Relaxed structures: CsMnI3

Shear strain was applied to CsMnI3 between [1-100] and [0001]. The strain is the decrease of the right angle between them, in hundredths of a radian. Only the atoms relaxed in the strained cells.

CsMnI3 (P63/mmc), +1.2% shear strain between [1-100] and [0001], spin-polarized, relaxed in PBE (GPAW):
{"group": "C2/m", "cell": {"a": 14.497, "b": 8.37, "c": 6.965, "beta": 90.69}, "sites": [["Cs", "4i", 0.1666, 0.5, 0.75], ["I", "4i", 0.1606, 0, 0.7541], ["I", "8j", 0.0803, 0.2409, 0.2521], ["Mn", "2a", 0, 0, 0], ["Mn", "2c", 0, 0, 0.5]]}

CsMnI3 (P63/mmc), +2.4% shear strain between [1-100] and [0001], spin-polarized, relaxed in PBE (GPAW):
{"group": "C2/m", "cell": {"a": 14.498, "b": 8.37, "c": 6.966, "beta": 91.38}, "sites": [["Cs", "4i", 0.1664, 0.5, 0.75], ["I", "4i", 0.1606, 0, 0.7583], ["I", "8j", 0.0804, 0.2409, 0.2541], ["Mn", "2a", 0, 0, 0], ["Mn", "2c", 0, 0, 0.5]]}

CsMnI3 (P63/mmc), +3.6% shear strain between [1-100] and [0001], spin-polarized, relaxed in PBE (GPAW):
{"group": "C2/m", "cell": {"a": 14.499, "b": 8.37, "c": 6.966, "beta": 92.06}, "sites": [["Cs", "4i", 0.166, 0.5, 0.7502], ["I", "4i", 0.1606, 0, 0.7623], ["I", "8j", 0.0805, 0.2409, 0.2562], ["Mn", "2a", 0, 0, 0], ["Mn", "2c", 0, 0, 0.5]]}
